Relaxed structures: MgZn3O4

In MgZn3O4, one O atom in 16 (next to 1 Mg and 3 Zn) was replaced by N or F. All runs used one cell of 32 atoms, in which the atoms and the lattice relaxed.

MgZn3O4 (Amm2), relaxed in LDA (VASP):
{"group": "Amm2", "cell": {"a": 3.231, "b": 7.7, "c": 7.69}, "sites": [["Mg", "2a", 0, 0, 0.6812], ["O", "2b", 0.5, 0, 0.184], ["O", "2b", 0.5, 0, 0.8165], ["O", "4d", 0, 0.1831, 0.5016], ["Zn", "2a", 0, 0, 0.3182], ["Zn", "4e", 0.5, 0.1812, 0.9984]]}

N substituting for O (next to 1 Mg and 3 Zn) in MgZn3O4 (Amm2), 1 in 16, spin-polarized, relaxed in LDA (VASP):
32
Lattice="0 -0.0216 7.6751 0 -7.6931 0.0217 6.4852 -3.8573 3.8484" pbc="T T T"
O 1.62 -7.702 1.416
Zn 0 -3.87 1.416
O 1.631 -3.858 2.439
Mg 0 -0.018 2.431
Mg 3.229 -7.688 2.47
O 3.249 -9.109 3.841
O 0 -1.431 3.822
Zn 4.863 -10.161 3.874
N 0 -6.254 3.896
O 3.252 -6.283 3.862
Zn 1.605 -5.264 3.875
Zn 4.878 -5.268 3.856
Zn 1.629 -2.454 3.86
Zn 0 -7.657 5.231
O 4.865 -3.866 5.242
Zn 3.238 -7.7 5.256
O 1.641 -3.829 5.263
O 1.615 -7.737 6.28
O 4.854 -7.716 6.287
Mg 0 -3.89 6.273
Mg 3.256 -3.853 6.297
Zn 4.88 -9.121 7.724
Zn 1.622 -6.325 7.7
Zn 4.857 -6.312 7.709
O 0 -5.289 7.669
O 3.236 -5.274 7.668
O 0 -2.485 7.677
O 3.233 -2.447 7.688
Zn 1.607 -1.433 7.683
O 4.844 -7.686 9.112
Zn 3.248 -3.864 9.083
O 4.871 -3.901 10.106

F substituting for O (next to 1 Mg and 3 Zn) in MgZn3O4 (Amm2), 1 in 16, relaxed in LDA (VASP):
32
Lattice="0 0.0129 7.7464 0 -7.7599 -0.013 6.4873 -3.8735 3.8667" pbc="T T T"
O 1.63 -7.758 1.417
Zn 0 -3.881 1.382
O 1.613 -3.849 2.439
Mg 0 -0.045 2.434
Mg 3.256 -7.761 2.458
F 0 -6.305 3.728
O 3.249 -9.168 3.847
O 3.249 -6.357 3.844
Zn 4.867 -10.224 3.873
Zn 4.864 -5.284 3.906
Zn 1.774 -5.183 3.86
Zn 1.628 -2.445 3.866
O 0 -1.371 3.875
Zn 3.246 -7.766 5.262
O 1.608 -3.866 5.276
O 4.857 -3.871 5.297
Zn 0 -0.237 5.438
O 1.64 -7.746 6.328
O 4.875 -7.722 6.305
Mg 0 -3.877 6.344
Mg 3.231 -3.875 6.337
Zn 4.714 -9.057 7.726
Zn 4.859 -6.319 7.732
O 0 -5.285 7.73
O 3.238 -5.282 7.727
O 3.238 -2.47 7.724
O 0 -2.442 7.711
Zn 1.62 -6.337 7.753
Zn 1.623 -1.398 7.786
O 4.879 -7.739 9.143
Zn 3.242 -3.88 9.141
O 4.847 -3.86 10.208
